Crystal record: In4HgSe3 (Pmn21)

The starting structure is a calculated one from the Alexandria database (agm003556816).

The geometry is from r2SCAN (our DFT code, 500 eV cutoff) under symmetry constraints. Values from PBEsol (our DFT code) and the machine-learned potential PET-OMat-S follow a separate relaxation.

Computing times, on virtual CPUs of a shared AMD EPYC server
Method | k-points | One run
r2SCAN (our DFT code) | 4×4×5 | 2.4 min on 2 CPUs
r2SCAN (VASP) | 4×4×5 | not given
PBEsol (our DFT code) | 4×4×5 | 1.7 min on 2 CPUs
r2SCAN+D4 (our DFT code) | 4×4×5 | 91 s on 2 CPUs
HSE06 (our DFT code) | 4×4×5 | 1.7 min on 12 CPUs
HISS (our DFT code) | 4×4×5 | 2 min on 12 CPUs
PET-OMat-S | n/a | under 1 s on 1 CPU
One run is the wall time to compute the 16-atom cell from scratch, at fixed geometry with those k-points, plus any analysis of its bands, orbitals and charges, which differs between methods.

The density of states is a broadened average over interpolated bands, and can be 20% or more from the value at the Fermi level itself.

data_In4HgSe3
_symmetry_space_group_name_H-M 'Pmn21'
_symmetry_Int_Tables_number 31
_cell_length_a 9.186
_cell_length_b 8.12
_cell_length_c 7.07
_cell_angle_alpha 90
_cell_angle_beta 90
_cell_angle_gamma 90
loop_
_atom_site_label
_atom_site_fract_x
_atom_site_fract_y
_atom_site_fract_z
Se1 0 0.7912 0.5458
Se2 0.2455 0.6513 0.0441
In1 0 0.1543 0.4004
In2 0 0.8149 0.9318
In3 0.2618 0.669 0.4365
Hg1 0 0.1412 0.0013

Formation energy (eV/atom): r2SCAN gives −0.414, PBEsol gives −0.267, PET-OMat-S gives −0.327
Volume per atom (Å³): r2SCAN gives 32.96, PBEsol gives 32.31, PET-OMat-S gives 34.74
Bulk modulus (GPa): PBEsol gives 34, PET-OMat-S gives 25
Density of states within 0.4 eV of E_F (states/eV per atom): r2SCAN gives 0.07, PBEsol gives 0.09
Shear modulus (GPa): PBEsol gives 6, PET-OMat-S gives 5
Debye temperature from elasticity (K): PBEsol gives 104, PET-OMat-S gives 99
Highest phonon at Γ (cm⁻¹): PBEsol gives 178, PET-OMat-S gives 163

It has no band gap in r2SCAN, and the states at the Fermi level are mainly In p, Se p and In s.

At 0 K, PBEsol finds no imaginary vibration at the zone centre.